Relaxed structures: Ga9Al6P3As11Te

A second Te atom was put on As sites at different distances from the first, in Te-doped Ga3Al2PAs4. All runs used one cell of 30 atoms, in which the atoms and the lattice relaxed.

Ga9Al6P3As11Te (P1), relaxed in r2SCAN:
30
Lattice="-4.0109 -0.0021 -5.661 -8.0327 0.0187 5.6687 1.9917 10.0679 2.844" pbc="T T T"
Ga -2.206 6.04 -2.963
Al -6.032 1.938 -2.83
Al -2.013 1.941 -2.829
Ga -2.025 10.062 -2.718
As -8.031 1.986 -1.404
As -4.017 1.977 -1.415
As -4.049 6.08 -1.375
Ga -8.026 4.028 -0.032
Ga -4.016 4.005 -0.03
Al -4.018 8.153 -0.02
Ga -8.019 0.019 0.09
Ga -4.023 0.016 0.095
Ga -0.024 3.821 0.108
Al -0.028 8.295 0.09
P -6.024 0.021 1.431
P -2.01 0.019 1.419
P -10.035 0.057 1.416
As -10.018 3.984 1.43
As -6.019 3.978 1.4
As -6.022 8.13 1.405
As -2.046 3.992 1.455
As -2.039 8.106 1.451
Ga -5.85 6.051 2.68
Al -6.013 1.95 2.823
Ga -2.011 6.05 2.825
As -8.028 1.953 4.239
Te -8.036 6.086 4.264
As -3.999 6.088 4.269
Al -4.022 8.145 5.64
As -6.022 8.136 7.087

Ga9Al6P3As11Te (P1), relaxed in PBEsol:
30
Lattice="-4.0206 -0.0015 -5.6545 -8.033 0.0079 5.6486 2.005 10.0384 2.8337" pbc="T T T"
Ga -2.202 6.023 -2.956
Al -6.039 1.925 -2.833
Al -2.018 1.93 -2.827
Ga -2.02 10.034 -2.718
As -8.039 1.971 -1.409
As -4.024 1.962 -1.419
As -4.052 6.057 -1.381
Ga -8.028 4.012 -0.042
Ga -4.017 3.988 -0.037
Al -4.014 8.132 -0.029
Ga -8.02 0.013 0.088
Ga -4.024 0.012 0.094
Ga -0.021 3.814 0.105
Al -0.019 8.276 0.085
P -10.04 0.045 1.389
P -6.025 0.016 1.413
P -2.011 0.015 1.403
As -10.021 3.964 1.41
As -6.022 3.962 1.386
As -2.048 3.978 1.445
As -6.021 8.105 1.392
As -2.036 8.079 1.442
Ga -5.848 6.03 2.671
Al -6.011 1.937 2.812
Ga -2.001 6.027 2.815
As -8.031 1.933 4.218
Te -8.034 6.057 4.24
As -3.991 6.064 4.251
Al -4.009 8.12 5.619
As -6.01 8.103 7.063

Ga9Al6P3As11Te (P1), relaxed in r2SCAN+D4:
30
Lattice="-3.961 -0.0017 -5.6347 -7.9748 0.0462 5.6723 1.9434 10.0355 2.8468" pbc="T T T"
Ga -2.198 6.02 -2.945
Al -5.974 1.942 -2.806
Al -1.994 1.936 -2.815
Ga -2.031 10.028 -2.693
As -7.956 1.996 -1.374
As -3.977 1.982 -1.392
As -4.019 6.072 -1.345
Ga -7.965 4.03 -0.012
Ga -3.989 4.003 -0.015
Al -4.002 8.134 0.002
Ga -7.958 0.033 0.106
Ga -3.994 0.024 0.102
Ga -0.033 3.809 0.112
Al -0.052 8.266 0.101
P -5.975 0.037 1.443
P -1.996 0.029 1.424
P -9.952 0.087 1.44
As -5.974 3.978 1.415
As -5.988 8.12 1.431
As -9.931 4 1.46
As -2.035 3.99 1.467
As -2.041 8.089 1.471
Ga -5.822 6.042 2.687
Al -5.972 1.959 2.829
Ga -2.017 6.038 2.83
As -7.966 1.976 4.255
Te -7.985 6.097 4.285
As -3.988 6.085 4.278
Al -4.021 8.13 5.642
As -5.997 8.138 7.098

Ga9Al6P3As10Te2 (P1), far pair, relaxed in r2SCAN:
30
Lattice="-4.0456 -0.0102 -5.7142 -8.0604 0.0448 5.6924 1.994 10.1539 2.8956" pbc="T T T"
Al -5.901 1.949 -3.001
Ga -2.238 6.096 -2.965
Ga -2.055 10.112 -2.724
Te -8.082 2.019 -1.422
As -4.024 1.997 -1.422
As -4.09 6.147 -1.376
Ga -4.029 4.053 -0.051
Al -4.037 8.219 -0.012
Ga -0.02 3.871 0.1
Ga -8.086 4.283 0.089
Al -0.047 8.355 0.119
P -10.12 0.071 1.428
As -6.033 4.039 1.402
As -2.052 4.056 1.448
As -6.058 8.167 1.403
As -10.102 4.045 1.456
As -2.064 8.178 1.479
Al -6.209 1.971 2.717
Ga -5.879 6.104 2.715
Al -10.089 1.989 2.836
Ga -2.007 6.115 2.852
Ga -2.037 10.163 2.974
Ga -6.083 9.966 3.099
As -8.091 1.988 4.276
Te -8.08 6.181 4.289
As -4.012 6.215 4.294
P -4.04 10.163 4.322
P -0.018 10.151 4.298
Al -4.041 8.235 5.71
As -6.054 8.226 7.14

Ga9Al6P3As10Te2 (P1), far pair, relaxed in PBEsol:
30
Lattice="-4.0363 -0.0099 -5.7054 -8.0388 0.0459 5.6815 1.9882 10.1348 2.8914" pbc="T T T"
Al -5.886 1.944 -3.001
Ga -2.23 6.083 -2.959
Ga -2.053 10.092 -2.716
Te -8.06 2.014 -1.417
As -4.015 1.991 -1.415
As -4.08 6.135 -1.371
Ga -4.02 4.046 -0.054
Al -4.026 8.207 -0.013
Ga -0.022 3.87 0.102
Ga -8.066 4.274 0.083
Al -0.045 8.342 0.117
P -10.093 0.074 1.415
As -6.017 4.032 1.398
As -2.054 4.054 1.446
As -6.045 8.158 1.403
As -10.076 4.038 1.453
As -2.059 8.162 1.481
Al -6.194 1.965 2.713
Ga -5.869 6.094 2.709
Al -10.062 1.982 2.829
Ga -1.999 6.102 2.847
Ga -2.032 10.142 2.968
Ga -6.067 9.952 3.094
As -8.071 1.984 4.276
Te -8.058 6.17 4.28
As -4.002 6.204 4.282
P -4.027 10.144 4.308
P -0.022 10.13 4.286
Al -4.032 8.223 5.697
As -6.035 8.213 7.132

Ga9Al6P3As10Te2 (P1), far pair, relaxed in r2SCAN+D4:
30
Lattice="-4.0285 -0.0104 -5.6896 -8.0319 0.044 5.6719 1.9863 10.1073 2.8831" pbc="T T T"
Al -5.877 1.94 -2.987
Ga -2.228 6.068 -2.952
Ga -2.048 10.065 -2.71
Te -8.049 2.008 -1.413
As -4.008 1.987 -1.413
As -4.073 6.118 -1.368
Ga -4.014 4.034 -0.05
Al -4.021 8.181 -0.01
Ga -0.022 3.853 0.101
Ga -8.055 4.26 0.09
Al -0.046 8.316 0.118
P -10.083 0.071 1.422
As -6.01 4.019 1.398
As -2.047 4.04 1.443
As -6.035 8.132 1.399
As -10.064 4.025 1.453
As -2.055 8.141 1.474
Al -6.186 1.961 2.709
Ga -5.858 6.076 2.704
Al -10.052 1.979 2.828
Ga -2 6.087 2.842
Ga -2.03 10.117 2.964
Ga -6.061 9.92 3.093
As -8.061 1.978 4.262
Te -8.049 6.151 4.272
As -3.997 6.184 4.277
P -4.024 10.116 4.304
P -0.019 10.104 4.279
Al -4.027 8.197 5.688
As -6.032 8.188 7.113
